Relaxed structures: ZnPbO2

A uniaxial stress strained ZnPbO2 along [110]. Positive strain is tensile. Indices refer to the conventional cell of the ordered crystal (P4mm). The atoms and the rest of the lattice relaxed, so that the only stress is the imposed one.

ZnPbO2 (P4mm), -0.8% uniaxial strain along [110], relaxed in rev-vdW-DF2 (VASP):
{"group": "Cmm2", "cell": {"a": 5.624, "b": 5.675, "c": 4.102}, "sites": [["O", "4c", 0.25, 0.25, 0.0562], ["Pb", "2a", 0, 0, 0.7457], ["Zn", "2b", 0, 0.5, 0.1419]]}

ZnPbO2 (P4mm), +0.8% uniaxial strain along [110], relaxed in rev-vdW-DF2 (VASP):
{"group": "Cmm2", "cell": {"a": 5.664, "b": 5.715, "c": 4.047}, "sites": [["O", "4c", 0.25, 0.25, 0.942], ["Pb", "2a", 0, 0, 0.2556], ["Zn", "2b", 0, 0.5, 0.8605]]}

ZnPbO2 (P4mm), +1.6% uniaxial strain along [110], relaxed in rev-vdW-DF2 (VASP):
{"group": "Cmm2", "cell": {"a": 5.659, "b": 5.76, "c": 4.02}, "sites": [["O", "4c", 0.25, 0.25, 0.941], ["Pb", "2a", 0, 0, 0.2562], ["Zn", "2b", 0, 0.5, 0.8617]]}

ZnPbO2 (P4mm), +1.6% uniaxial strain along [110], other dimensions held, relaxed in rev-vdW-DF2 (VASP):
{"group": "Cmm2", "cell": {"a": 5.67, "b": 5.76, "c": 4.073}, "sites": [["O", "4c", 0.25, 0.25, 0.9425], ["Pb", "2a", 0, 0, 0.2519], ["Zn", "2b", 0, 0.5, 0.8632]]}
